Relaxed structures: In8Te2Se3S3

Sheets with different numbers of (100) layers were taken from layered In8Te2Se3S3, stacked as in the bulk. Indices refer to the conventional cell of the ordered crystal (Cm). Each sheet stands free in vacuum, and its atoms and in-plane lattice relaxed.

In8Te2Se3S3 (Cm), relaxed in rVV10:
{"group": "Cm", "cell": {"a": 16.942, "b": 4.142, "c": 14.276, "beta": 97.02}, "sites": [["In", "2a", 0.161, 0, 0.0268], ["In", "2a", 0.163, 0.5, 0.7829], ["In", "2a", 0.1661, 0.5, 0.2678], ["In", "2a", 0.1678, 0, 0.5246], ["In", "2a", 0.4922, 0.5, 0.0058], ["In", "2a", 0.4948, 0, 0.7501], ["In", "2a", 0.4967, 0, 0.2494], ["In", "2a", 0.4998, 0.5, 0.499], ["S", "2a", 0.4279, 0.5, 0.1624], ["S", "2a", 0.4334, 0.5, 0.6547], ["S", "2a", 0.4349, 0, 0.4077], ["Se", "2a", 0.2382, 0.5, 0.9594], ["Se", "2a", 0.2429, 0, 0.1987], ["Se", "2a", 0.4179, 0, 0.9083], ["Te", "2a", 0.2529, 0, 0.7102], ["Te", "2a", 0.2566, 0.5, 0.4498]]}

In8Te2Se3S3 (Cm), relaxed in r2SCAN+D3(BJ)-ATM:
{"group": "Cm", "cell": {"a": 17.2, "b": 4.054, "c": 13.98, "beta": 96.7}, "sites": [["In", "2a", 0.0027, 0, 0.5], ["In", "2a", 0.1581, 0, 0.0259], ["In", "2a", 0.1601, 0.5, 0.782], ["In", "2a", 0.1636, 0.5, 0.268], ["In", "2a", 0.1655, 0, 0.5247], ["In", "2a", 0.4949, 0.5, 0.0054], ["In", "2a", 0.4973, 0, 0.7505], ["In", "2a", 0.4999, 0, 0.2503], ["S", "2a", 0.4333, 0.5, 0.1632], ["S", "2a", 0.4376, 0.5, 0.6556], ["S", "2a", 0.4396, 0, 0.4091], ["Se", "2a", 0.2328, 0.5, 0.9582], ["Se", "2a", 0.2372, 0, 0.1974], ["Se", "2a", 0.4228, 0, 0.9085], ["Te", "2a", 0.2485, 0, 0.7099], ["Te", "2a", 0.2522, 0.5, 0.4491]]}

A sheet of In8Te2Se3S3 (Cm), 1 layer, relaxed in r2SCAN+D3(BJ):
16
Lattice="13.9359 0 0 0 4.043 0 0 0 18.6966" pbc="T T F"
Se 1.148 2.022 6.507
S 11.525 0 6.729
S 4.679 0 6.783
S 8.092 2.022 6.832
In 13.872 0 7.744
In 3.485 2.022 7.809
In 6.961 0 7.926
In 10.427 2.022 7.859
In 13.908 0 10.526
In 3.375 2.022 10.593
In 10.517 2.022 10.647
In 6.944 0 10.716
Se 1.053 2.022 11.819
Se 11.674 0 11.885
Te 4.523 0 12.148
Te 8.188 2.022 12.206

A sheet of In8Te2Se3S3 (Cm), 1 layer, relaxed in rVV10:
16
Lattice="14.1828 0 0 0 4.1154 0 0 0 18.6966" pbc="T T F"
Se 1.168 2.058 6.452
S 4.765 0 6.739
S 11.727 0 6.687
S 8.235 2.058 6.789
In 14.116 0 7.718
In 3.549 2.058 7.784
In 10.609 2.058 7.835
In 7.085 0 7.902
In 14.153 0 10.547
In 3.439 2.058 10.614
In 7.067 0 10.739
In 10.7 2.058 10.67
Se 11.879 0 11.936
Se 1.075 2.058 11.868
Te 4.605 0 12.196
Te 8.331 2.058 12.256

A sheet of In8Te2Se3S3 (Cm), 1 layer, relaxed in r2SCAN+D3(BJ)-ATM:
16
Lattice="13.9432 0 0 0 4.045 0 0 0 18.6966" pbc="T T F"
Se 1.149 2.023 6.508
S 11.532 0 6.731
S 4.682 0 6.784
S 8.096 2.023 6.833
In 13.88 0 7.744
In 3.487 2.023 7.809
In 6.965 0 7.925
In 10.433 2.023 7.858
In 13.914 0 10.527
In 3.377 2.023 10.593
In 10.522 2.023 10.647
In 6.947 0 10.716
Se 1.054 2.023 11.819
Se 11.679 0 11.885
Te 4.525 0 12.147
Te 8.192 2.023 12.205

A sheet of In8Te2Se3S3 (Cm), 2 layers, relaxed in r2SCAN+D3(BJ):
32
Lattice="13.9492 0 0 0 4.0484 0 0 0 27.1039" pbc="T T F"
Se 1.138 2.024 6.476
S 4.683 0 6.724
S 11.548 0 6.698
S 8.126 2.024 6.759
In 13.888 0 7.723
In 6.983 0 7.834
In 3.488 2.024 7.751
In 10.449 2.024 7.821
In 13.92 0 10.511
In 3.373 2.024 10.533
In 6.976 0 10.617
In 10.544 2.024 10.613
Se 1.064 2.024 11.793
Se 11.684 0 11.868
Te 4.559 0 12.046
Te 8.19 2.024 12.121
Se 2.142 0 14.985
S 12.54 2.024 15.162
S 9.108 0 15.307
S 5.69 2.024 15.263
In 0.924 2.024 16.204
In 4.484 0 16.277
In 11.459 0 16.298
In 7.978 2.024 16.396
In 0.969 2.024 18.985
In 4.38 0 19.059
In 11.537 0 19.09
In 7.954 2.024 19.183
Se 2.053 0 20.276
Se 12.682 2.024 20.339
Te 5.531 2.024 20.611
Te 9.21 0 20.657

A sheet of In8Te2Se3S3 (Cm), 2 layers, relaxed in rVV10:
32
Lattice="14.2183 0 0 0 4.1287 0 0 0 27.1039" pbc="T T F"
Se 1.152 2.064 6.466
S 4.772 0 6.717
S 11.767 0 6.701
S 8.287 2.064 6.749
In 14.149 0 7.74
In 7.119 0 7.833
In 3.555 2.064 7.759
In 10.647 2.064 7.839
In 14.184 0 10.576
In 3.437 2.064 10.588
In 7.118 0 10.663
In 10.748 2.064 10.68
Se 1.085 2.064 11.882
Se 11.906 0 11.966
Te 4.655 0 12.114
Te 8.342 2.064 12.197
Se 2.184 0 14.895
S 12.78 2.064 15.069
S 9.282 0 15.231
S 5.805 2.064 15.192
In 0.936 2.064 16.135
In 4.574 0 16.224
In 11.681 0 16.225
In 8.136 2.064 16.347
In 0.987 2.064 18.964
In 4.468 0 19.054
In 11.76 0 19.066
In 8.11 2.064 19.181
Se 2.092 0 20.285
Se 12.924 2.064 20.344
Te 5.64 2.064 20.63
Te 9.394 0 20.67

A sheet of In8Te2Se3S3 (Cm), 2 layers, relaxed in r2SCAN+D3(BJ)-ATM:
32
Lattice="13.9603 0 0 0 4.0517 0 0 0 27.1039" pbc="T T F"
Se 1.143 2.026 6.456
S 4.69 0 6.707
S 11.559 0 6.679
S 8.134 2.026 6.743
In 13.902 0 7.701
In 3.494 2.026 7.732
In 6.99 0 7.818
In 10.459 2.026 7.801
In 13.935 0 10.489
In 3.379 2.026 10.515
In 6.983 0 10.603
In 10.554 2.026 10.594
Se 11.697 0 11.846
Se 1.067 2.026 11.77
Te 4.563 0 12.029
Te 8.2 2.026 12.104
Se 2.141 0 15.003
S 12.547 2.026 15.184
S 9.112 0 15.327
S 5.692 2.026 15.281
In 0.922 2.026 16.222
In 4.486 0 16.294
In 11.464 0 16.318
In 7.981 2.026 16.414
In 0.968 2.026 19.005
In 4.381 0 19.078
In 11.544 0 19.111
In 7.958 2.026 19.203
Se 2.053 0 20.294
Se 12.69 2.026 20.357
Te 5.533 2.026 20.628
Te 9.215 0 20.675
